Relaxed structures: GeC

In GeC, one C atom in 15 (site 4 of 5) was replaced by B, N or P. All runs used one cell of 30 atoms, in which the atoms and the lattice relaxed.

B substituting for C (site 4 of 5) in GeC (P3m1), 1 in 15, relaxed in r2SCAN (VASP):
{"group": "P31m", "cell": {"a": 5.61, "c": 13.287}, "sites": [["B", "1a", 0, 0, 0.5487], ["C", "1a", 0, 0, 0.9502], ["C", "2b", "1/3", "2/3", 0.5497], ["C", "2b", "1/3", "2/3", 0.9516], ["C", "3c", 0, 0.3326, 0.1496], ["C", "3c", 0, 0.3363, 0.7516], ["C", "3c", 0, 0.6648, 0.3479], ["Ge", "1a", 0, 0, 0.3975], ["Ge", "1a", 0, 0, 0.7997], ["Ge", "2b", "1/3", "2/3", 0.3994], ["Ge", "2b", "1/3", "2/3", 0.8017], ["Ge", "3c", 0, 0.3327, 0.0005], ["Ge", "3c", 0, 0.3366, 0.6009], ["Ge", "3c", 0, 0.6656, 0.1993]]}

B substituting for C (site 4 of 5) in GeC (P3m1), 1 in 15, relaxed in PBEsol (GPAW):
{"group": "P31m", "cell": {"a": 5.621, "c": 13.31}, "sites": [["B", "1a", 0, 0, 0.4512], ["C", "1a", 0, 0, 0.05], ["C", "2b", "1/3", "2/3", 0.0484], ["C", "2b", "1/3", "2/3", 0.4503], ["C", "3c", 0, 0.3352, 0.6521], ["C", "3c", 0, 0.6637, 0.2484], ["C", "3c", 0, 0.6675, 0.8505], ["Ge", "1a", 0, 0, 0.2005], ["Ge", "1a", 0, 0, 0.6024], ["Ge", "2b", "1/3", "2/3", 0.1983], ["Ge", "2b", "1/3", "2/3", 0.6005], ["Ge", "3c", 0, 0.3344, 0.8008], ["Ge", "3c", 0, 0.6632, 0.399], ["Ge", "3c", 0, 0.6674, 0.9996]]}

N substituting for C (site 4 of 5) in GeC (P3m1), 1 in 15, relaxed in r2SCAN (VASP):
{"group": "P31m", "cell": {"a": 5.594, "c": 13.202}, "sites": [["C", "1a", 0, 0, 0.0492], ["C", "2b", "1/3", "2/3", 0.0496], ["C", "2b", "1/3", "2/3", 0.4511], ["C", "3c", 0, 0.3331, 0.6492], ["C", "3c", 0, 0.6665, 0.8493], ["C", "3c", 0, 0.6674, 0.251], ["Ge", "1a", 0, 0, 0.1996], ["Ge", "1a", 0, 0, 0.6033], ["Ge", "2b", "1/3", "2/3", 0.2], ["Ge", "2b", "1/3", "2/3", 0.6006], ["Ge", "3c", 0, 0.3327, 0.7997], ["Ge", "3c", 0, 0.6608, 0.3999], ["Ge", "3c", 0, 0.6666, 0.9991], ["N", "1a", 0, 0, 0.451]]}

N substituting for C (site 4 of 5) in GeC (P3m1), 1 in 15, relaxed in PBEsol (GPAW):
{"group": "P31m", "cell": {"a": 5.605, "c": 13.226}, "sites": [["C", "1a", 0, 0, 0.0491], ["C", "2b", "1/3", "2/3", 0.0497], ["C", "2b", "1/3", "2/3", 0.4511], ["C", "3c", 0, 0.3331, 0.6492], ["C", "3c", 0, 0.6664, 0.8493], ["C", "3c", 0, 0.6676, 0.2509], ["Ge", "1a", 0, 0, 0.1994], ["Ge", "1a", 0, 0, 0.603], ["Ge", "2b", "1/3", "2/3", 0.2002], ["Ge", "2b", "1/3", "2/3", 0.6006], ["Ge", "3c", 0, 0.3326, 0.7997], ["Ge", "3c", 0, 0.6615, 0.3999], ["Ge", "3c", 0, 0.6665, 0.9992], ["N", "1a", 0, 0, 0.4509]]}

P substituting for C (site 4 of 5) in GeC (P3m1), 1 in 15, relaxed in r2SCAN (VASP):
{"group": "P31m", "cell": {"a": 5.665, "c": 13.38}, "sites": [["C", "1a", 0, 0, 0.9498], ["C", "2b", "1/3", "2/3", 0.5483], ["C", "2b", "1/3", "2/3", 0.9535], ["C", "3c", 0, 0.3315, 0.1491], ["C", "3c", 0, 0.3402, 0.7538], ["C", "3c", 0, 0.6612, 0.346], ["Ge", "1a", 0, 0, 0.3805], ["Ge", "1a", 0, 0, 0.7996], ["Ge", "2b", "1/3", "2/3", 0.3973], ["Ge", "2b", "1/3", "2/3", 0.8058], ["Ge", "3c", 0, 0.3319, 0.0012], ["Ge", "3c", 0, 0.3743, 0.6066], ["Ge", "3c", 0, 0.6638, 0.197], ["P", "1a", 0, 0, 0.5497]]}

P substituting for C (site 4 of 5) in GeC (P3m1), 1 in 15, relaxed in PBEsol (GPAW):
{"group": "P31m", "cell": {"a": 5.675, "c": 13.401}, "sites": [["C", "1a", 0, 0, 0.9495], ["C", "2b", "1/3", "2/3", 0.5479], ["C", "2b", "1/3", "2/3", 0.9537], ["C", "3c", 0, 0.3312, 0.1491], ["C", "3c", 0, 0.34, 0.754], ["C", "3c", 0, 0.6607, 0.346], ["Ge", "1a", 0, 0, 0.3798], ["Ge", "1a", 0, 0, 0.7992], ["Ge", "2b", "1/3", "2/3", 0.3974], ["Ge", "2b", "1/3", "2/3", 0.8059], ["Ge", "3c", 0, 0.3316, 0.0011], ["Ge", "3c", 0, 0.3754, 0.6069], ["Ge", "3c", 0, 0.6636, 0.1969], ["P", "1a", 0, 0, 0.5497]]}
